Relaxed structures: Ru5Rh

Films of Ru5Rh with (10-10) faces were cut to different thicknesses. Each has the bulk's composition, and bare surfaces. Indices refer to the conventional cell of the ordered crystal (R32). On the hexagonal axes of the simpler crystal in which Ru and Rh aren't told apart, (10-10) is of the type {11-20}. The in-plane lattice was held at the bulk's, and all atoms relaxed.

The (10-10) surface of Ru5Rh (R32), 4.0 Å film, relaxed in r2SCAN:
18
Lattice="4.6822 0 0 0 12.814 0 0 0 15.6959" pbc="T T F"
Rh 2.444 4.27 6.515
Ru 3.804 2.099 6.6
Ru 3.732 6.454 6.621
Ru 2.531 8.557 6.647
Ru 3.74 10.675 6.665
Ru 2.469 12.81 6.68
Ru 1.477 2.136 7.848
Ru 0.111 4.208 7.824
Ru 1.385 6.313 7.814
Rh 0.229 8.543 7.848
Ru 0.111 0.063 7.872
Ru 1.385 10.773 7.881
Ru 2.469 4.275 9.016
Ru 3.74 6.41 9.031
Ru 2.531 8.529 9.049
Ru 3.804 2.172 9.095
Ru 3.732 10.632 9.075
Rh 2.444 0.001 9.181

The (10-10) surface of Ru5Rh (R32), 4.0 Å film, relaxed in PBEsol:
18
Lattice="4.6608 0 0 0 12.764 0 0 0 15.6959" pbc="T T F"
Rh 2.425 4.249 6.525
Ru 3.764 2.087 6.613
Ru 3.735 6.422 6.623
Ru 2.517 8.522 6.648
Ru 3.744 10.636 6.663
Ru 2.447 12.756 6.676
Ru 1.45 2.127 7.848
Ru 0.102 4.211 7.825
Ru 1.406 6.3 7.817
Rh 0.216 8.509 7.848
Ru 0.102 0.044 7.871
Ru 1.406 10.719 7.879
Ru 2.447 4.262 9.02
Ru 3.744 6.383 9.033
Ru 2.517 8.496 9.047
Ru 3.764 2.168 9.083
Ru 3.735 10.596 9.073
Rh 2.425 0.006 9.171

The (10-10) surface of Ru5Rh (R32), 5.4 Å film, relaxed in r2SCAN:
24
Lattice="4.6822 0 0 0 12.814 0 0 0 17.0413" pbc="T T F"
Rh 2.346 4.265 6.547
Ru 2.512 0.001 6.628
Ru 3.787 2.117 6.643
Ru 3.77 6.423 6.634
Ru 2.497 8.534 6.648
Ru 3.777 10.675 6.644
Ru 0.113 0.012 7.836
Ru 1.473 2.152 7.845
Ru 1.473 6.356 7.832
Rh 0.138 8.534 7.815
Ru 1.496 10.709 7.84
Ru 0.027 4.268 7.873
Rh 2.48 0.009 9.227
Ru 3.815 2.187 9.209
Ru 2.368 4.274 9.169
Ru 3.814 6.391 9.197
Ru 2.454 8.531 9.205
Ru 3.838 10.648 9.202
Ru 0.156 0.008 10.394
Ru 1.429 2.12 10.408
Ru 1.446 6.426 10.399
Ru 0.171 8.542 10.414
Ru 1.436 10.682 10.398
Rh 0.005 4.277 10.495

The (10-10) surface of Ru5Rh (R32), 5.4 Å film, relaxed in PBEsol:
24
Lattice="4.6608 0 0 0 12.764 0 0 0 17.0413" pbc="T T F"
Ru 2.471 0.001 6.629
Ru 3.792 2.11 6.641
Rh 2.331 4.251 6.561
Ru 3.78 6.392 6.638
Ru 2.462 8.501 6.648
Ru 3.777 10.638 6.644
Ru 0.093 0.009 7.836
Ru 1.482 2.139 7.846
Ru 1.484 6.344 7.841
Rh 0.111 8.502 7.822
Ru 1.499 10.659 7.839
Ru 0.024 4.251 7.875
Rh 2.442 0.007 9.219
Ru 3.814 2.165 9.201
Ru 2.354 4.258 9.166
Ru 3.812 6.37 9.196
Ru 2.423 8.5 9.205
Ru 3.829 10.614 9.203
Ru 0.131 0.008 10.393
Ru 1.449 2.117 10.404
Ru 1.462 6.4 10.4
Ru 0.141 8.508 10.412
Ru 1.447 10.635 10.397
Rh 0 4.259 10.48

The (10-10) surface of Ru5Rh (R32), 6.7 Å film, relaxed in r2SCAN:
30
Lattice="4.6822 0 0 0 12.814 0 0 0 18.3868" pbc="T T F"
Rh 2.325 4.275 6.529
Ru 2.459 0.001 6.618
Ru 3.844 2.099 6.631
Ru 3.82 6.424 6.626
Ru 3.827 10.698 6.61
Ru 2.427 8.525 6.654
Ru 0.101 0.004 7.824
Ru 1.492 2.16 7.833
Ru 0.025 4.263 7.838
Ru 1.477 6.373 7.833
Rh 0.086 8.542 7.836
Ru 1.493 10.681 7.832
Rh 2.395 0 9.193
Ru 3.898 2.145 9.203
Ru 2.376 4.282 9.17
Ru 3.855 6.407 9.193
Ru 2.376 8.532 9.217
Ru 3.898 10.669 9.184
Ru 0.025 8.55 10.548
Ru 1.493 2.133 10.555
Rh 0.086 4.272 10.551
Ru 1.477 6.441 10.554
Ru 1.492 10.654 10.554
Ru 0.101 12.81 10.562
Ru 2.427 4.289 11.733
Ru 2.459 -0.001 11.769
Ru 3.827 2.116 11.777
Ru 3.82 6.39 11.76
Ru 3.844 10.715 11.756
Rh 2.325 8.539 11.858

The (10-10) surface of Ru5Rh (R32), 6.7 Å film, relaxed in PBEsol:
30
Lattice="4.6608 0 0 0 12.764 0 0 0 18.3868" pbc="T T F"
Rh 2.317 4.255 6.549
Ru 2.419 0.004 6.624
Ru 3.84 2.097 6.635
Ru 3.823 6.393 6.633
Ru 3.821 10.654 6.62
Ru 2.405 8.496 6.658
Ru 0.079 0.004 7.831
Ru 1.492 2.143 7.844
Ru 0.026 4.249 7.844
Ru 1.484 6.355 7.843
Rh 0.078 8.508 7.847
Ru 1.492 10.642 7.836
Rh 2.37 0 9.193
Ru 3.879 2.136 9.202
Ru 2.362 4.262 9.175
Ru 3.846 6.382 9.193
Ru 2.362 8.502 9.212
Ru 3.879 10.628 9.185
Rh 0.078 4.256 10.54
Ru 1.484 6.409 10.543
Ru 0.026 8.515 10.542
Ru 1.492 10.621 10.542
Ru 1.492 2.122 10.551
Ru 0.079 12.76 10.556
Ru 2.405 4.268 11.728
Ru 3.821 2.11 11.767
Ru 3.823 6.371 11.754
Rh 2.317 8.509 11.838
Ru 3.84 10.667 11.752
Ru 2.419 12.76 11.763

The (10-10) surface of Ru5Rh (R32), 8.1 Å film, relaxed in r2SCAN:
36
Lattice="4.6822 0 0 0 12.814 0 0 0 19.7323" pbc="T T F"
Rh 2.311 4.267 6.527
Ru 2.417 0.003 6.604
Ru 3.86 2.105 6.608
Ru 3.857 6.407 6.614
Ru 2.439 8.541 6.63
Ru 3.828 10.687 6.61
Ru 0.071 0.008 7.837
Ru 1.491 2.144 7.832
Ru 1.503 6.377 7.823
Rh 0.107 8.534 7.832
Ru 1.487 10.695 7.823
Ru 0.03 4.263 7.856
Ru 2.353 4.274 9.139
Rh 2.349 -0.001 9.185
Ru 3.882 2.134 9.186
Ru 3.876 6.409 9.179
Ru 2.377 8.539 9.174
Ru 3.9 10.676 9.185
Ru 1.541 2.138 10.546
Rh 0.008 4.272 10.547
Ru 1.559 6.409 10.548
Ru 0.036 8.546 10.558
Ru 1.535 10.677 10.553
Ru 0.012 12.812 10.593
Ru 2.371 0.008 11.877
Ru 3.832 2.127 11.9
Ru 2.412 4.264 11.895
Ru 3.829 6.391 11.909
Rh 2.448 8.551 11.901
Ru 3.844 10.709 11.909
Ru 1.518 2.166 13.124
Ru 0.076 4.268 13.128
Ru 1.487 6.398 13.122
Ru 0.098 8.545 13.102
Ru 1.516 10.678 13.118
Rh 4.652 0.004 13.206

The (10-10) surface of Ru5Rh (R32), 8.1 Å film, relaxed in PBEsol:
36
Lattice="4.6608 0 0 0 12.764 0 0 0 19.7323" pbc="T T F"
Rh 2.301 4.251 6.548
Ru 2.383 0.001 6.614
Ru 3.861 2.1 6.616
Ru 3.856 6.381 6.622
Ru 2.403 8.505 6.633
Ru 3.829 10.651 6.619
Ru 0.057 0.006 7.849
Ru 1.497 2.131 7.845
Ru 1.504 6.362 7.839
Rh 0.085 8.505 7.842
Ru 1.494 10.648 7.834
Ru 0.027 4.246 7.862
Rh 2.337 -0.001 9.194
Ru 3.87 2.126 9.189
Ru 2.34 4.258 9.152
Ru 3.862 6.384 9.183
Ru 2.357 8.506 9.18
Ru 3.884 10.635 9.19
Ru 1.54 2.129 10.543
Rh 0.006 4.256 10.538
Ru 1.554 6.384 10.542
Ru 1.532 10.635 10.549
Ru 0.026 8.512 10.552
Ru 0.009 12.761 10.58
Ru 2.357 0.008 11.87
Ru 3.828 2.124 11.887
Ru 2.388 4.249 11.884
Ru 3.825 6.37 11.898
Rh 2.415 8.513 11.89
Ru 3.835 10.657 11.893
Ru 1.53 2.154 13.116
Ru 0.052 4.254 13.118
Ru 1.499 6.367 13.113
Ru 0.073 8.514 13.099
Ru 1.525 10.638 13.11
Rh 4.632 0.003 13.184
